Relaxed structures: InPb4Te5

Films of InPb4Te5 with (110) faces were cut to different thicknesses. Each has the bulk's composition, and bare surfaces. Indices refer to the conventional cell of the ordered crystal (I4/mmm). On the cubic axes of the simpler crystal in which In and Pb aren't told apart, (110) is of the type {100}. The in-plane lattice was held at the bulk's, and all atoms relaxed.

InPb4Te5 (I4/mmm), relaxed in PBEsol:
{"group": "I4/mmm", "cell": {"a": 4.517, "c": 32.053}, "sites": [["In", "2a", 0, 0, 0], ["Pb", "4e", 0, 0, 0.1987], ["Pb", "4e", 0, 0, 0.3997], ["Te", "2b", 0, 0, 0.5], ["Te", "4e", 0, 0, 0.098], ["Te", "4e", 0, 0, 0.2996]]}

The (110) surface of InPb4Te5 (I4/mmm), 6.4 Å film, relaxed in PBEsol:
20
Lattice="6.3877 0 0 -3.1938 16.0265 0 0 0 16.1937" pbc="T T F"
Te 0 0 6.381
Te 3.194 3.125 6.432
Te 0 6.414 6.435
Te 3.194 9.612 6.435
Te 0 12.901 6.432
In 3.194 0 6.85
Pb 0 3.188 6.752
Pb 3.194 6.376 6.764
Pb 0 9.65 6.764
Pb 3.194 12.838 6.752
In 0 0 9.344
Pb 3.194 3.188 9.441
Pb 0 6.376 9.43
Pb 3.194 9.65 9.43
Pb 0 12.838 9.441
Te 3.194 0 9.813
Te 0 3.125 9.761
Te 3.194 6.414 9.759
Te 0 9.612 9.759
Te 3.194 12.901 9.761

The (110) surface of InPb4Te5 (I4/mmm), 9.6 Å film, relaxed in PBEsol:
30
Lattice="6.3877 0 0 -3.1938 16.0265 0 0 0 19.3874" pbc="T T F"
Te 3.194 3.129 6.471
Te 0 6.427 6.508
Te 3.194 9.599 6.508
Te 0 12.897 6.471
Te 0 0 6.629
Pb 0 3.218 6.616
Pb 3.194 6.366 6.62
Pb 0 9.661 6.62
Pb 3.194 12.808 6.616
In 3.194 0 6.731
In 0 0 9.694
Te 3.194 0 9.694
Te 0 3.132 9.694
Pb 3.194 3.185 9.694
Pb 0 6.37 9.694
Te 3.194 6.422 9.694
Te 0 9.605 9.694
Pb 3.194 9.656 9.694
Pb 0 12.842 9.694
Te 3.194 12.894 9.694
In 3.194 0 12.657
Te 0 0 12.759
Pb 0 3.218 12.771
Pb 3.194 6.366 12.767
Pb 0 9.661 12.767
Pb 3.194 12.808 12.771
Te 3.194 3.129 12.917
Te 0 6.427 12.88
Te 3.194 9.599 12.88
Te 0 12.897 12.917

The (110) surface of InPb4Te5 (I4/mmm), 12.8 Å film, relaxed in PBEsol:
40
Lattice="6.3877 0 0 -3.1938 16.0265 0 0 0 22.5811" pbc="T T F"
Te 3.194 3.124 6.399
Te 0 6.439 6.418
Te 3.194 9.587 6.418
Te 0 12.902 6.399
Pb 0 3.226 6.69
Pb 3.194 6.361 6.673
Pb 0 9.665 6.673
Pb 3.194 12.801 6.69
Te 0 0 6.762
In 3.194 0 6.846
Pb 3.194 3.217 9.486
Pb 0 6.38 9.493
Pb 3.194 9.646 9.493
Pb 0 12.81 9.486
In 0 0 9.715
Te 0 3.157 9.722
Te 3.194 6.416 9.713
Te 0 9.611 9.713
Te 3.194 12.87 9.722
Te 3.194 0 9.811
Te 0 0 12.77
In 3.194 0 12.866
Te 3.194 3.157 12.859
Te 0 6.416 12.868
Te 3.194 9.611 12.868
Te 0 12.87 12.859
Pb 0 3.217 13.095
Pb 3.194 6.38 13.089
Pb 0 9.646 13.089
Pb 3.194 12.81 13.095
In 0 0 15.736
Te 3.194 0 15.819
Pb 3.194 3.226 15.891
Pb 0 6.361 15.909
Pb 3.194 9.665 15.909
Pb 0 12.801 15.891
Te 0 3.124 16.182
Te 3.194 6.439 16.163
Te 0 9.587 16.163
Te 3.194 12.902 16.182
